Relaxed structures: W6PtAl

In W6PtAl, a fraction x of the W atoms was replaced by Nb. Every composition used one cell of 8 atoms with 6 of these sites, and the atoms and the lattice relaxed.

W6PtAl (Pm-3), relaxed in BEEF-vdW (VASP):
{"group": "Pm-3", "cell": {"a": 5.025}, "sites": [["Al", "1b", 0.5, 0.5, 0.5], ["Pt", "1a", 0, 0, 0], ["W", "6f", 0, 0.5, 0.2536]]}

Nb2W4PtAl (Pm), relaxed in PBEsol (VASP):
{"group": "Pm", "cell": {"a": 5.015, "b": 5.034, "c": 5.018, "beta": 90.23}, "sites": [["Al", "1b", 0.5011, 0.5, 0.5006], ["Nb", "1a", 0.2494, 0, 0.5037], ["Nb", "1b", 0.996, 0.5, 0.2495], ["Pt", "1a", 0.9987, 0, 0.9997], ["W", "1a", 0.7455, 0, 0.5036], ["W", "1b", 0.002, 0.5, 0.7475], ["W", "2c", 0.5036, 0.2522, 0.9977]]}

Nb2W4PtAl (Pm), relaxed in BEEF-vdW (VASP):
{"group": "Pm", "cell": {"a": 5.071, "b": 5.089, "c": 5.072, "beta": 90.39}, "sites": [["Al", "1b", 0.5012, 0.5, 0.5006], ["Nb", "1a", 0.2495, 0, 0.5038], ["Nb", "1b", 0.9936, 0.5, 0.2499], ["Pt", "1a", 0.9989, 0, 0.0002], ["W", "1a", 0.7445, 0, 0.504], ["W", "1b", 0.0048, 0.5, 0.7467], ["W", "2c", 0.5038, 0.2528, 0.9974]]}

Nb3W3PtAl (R3), relaxed in PBEsol (VASP):
{"group": "R3", "cell": {"a": 7.159, "c": 8.702}, "sites": [["Al", "3a", 0, 0, 0.5013], ["Nb", "9b", 0.0782, 0.4114, 0.9154], ["Pt", "3a", 0, 0, 0.9996], ["W", "9b", 0.087, 0.6715, 0.4177]]}

Nb3W3PtAl (R3), relaxed in BEEF-vdW (VASP):
{"group": "R3", "cell": {"a": 7.242, "c": 8.796}, "sites": [["Al", "3a", 0, 0, 0.5012], ["Nb", "9b", 0.0003, 0.256, 0.2486], ["Pt", "3a", 0, 0, 0.0001], ["W", "9b", 0.0874, 0.6726, 0.4176]]}

Nb5WPtAl (Pmm2), relaxed in PBEsol (VASP):
{"group": "Pmm2", "cell": {"a": 5.091, "b": 5.092, "c": 5.125}, "sites": [["Al", "1d", 0.5, 0.5, 0.4986], ["Nb", "1b", 0, 0.5, 0.7529], ["Nb", "2e", 0.2469, 0, 0.494], ["Nb", "2h", 0.5, 0.2493, 0.0032], ["Pt", "1a", 0, 0, 0], ["W", "1b", 0, 0.5, 0.2541]]}

Nb5WPtAl (Pmm2), relaxed in BEEF-vdW (VASP):
{"group": "Pmm2", "cell": {"a": 5.152, "b": 5.154, "c": 5.185}, "sites": [["Al", "1d", 0.5, 0.5, 0.4988], ["Nb", "1b", 0, 0.5, 0.7525], ["Nb", "2e", 0.2481, 0, 0.4935], ["Nb", "2h", 0.5, 0.2503, 0.0035], ["Pt", "1a", 0, 0, 0.9994], ["W", "1b", 0, 0.5, 0.2555]]}

Nb6PtAl (Pm-3), relaxed in r2SCAN (VASP):
{"group": "Pm-3", "cell": {"a": 5.172}, "sites": [["Al", "1b", 0.5, 0.5, 0.5], ["Nb", "6f", 0, 0.5, 0.248], ["Pt", "1a", 0, 0, 0]]}

Nb6PtAl (Pm-3), relaxed in BEEF-vdW (VASP):
{"group": "Pm-3", "cell": {"a": 5.195}, "sites": [["Al", "1b", 0.5, 0.5, 0.5], ["Nb", "6f", 0, 0.5, 0.2486], ["Pt", "1a", 0, 0, 0]]}
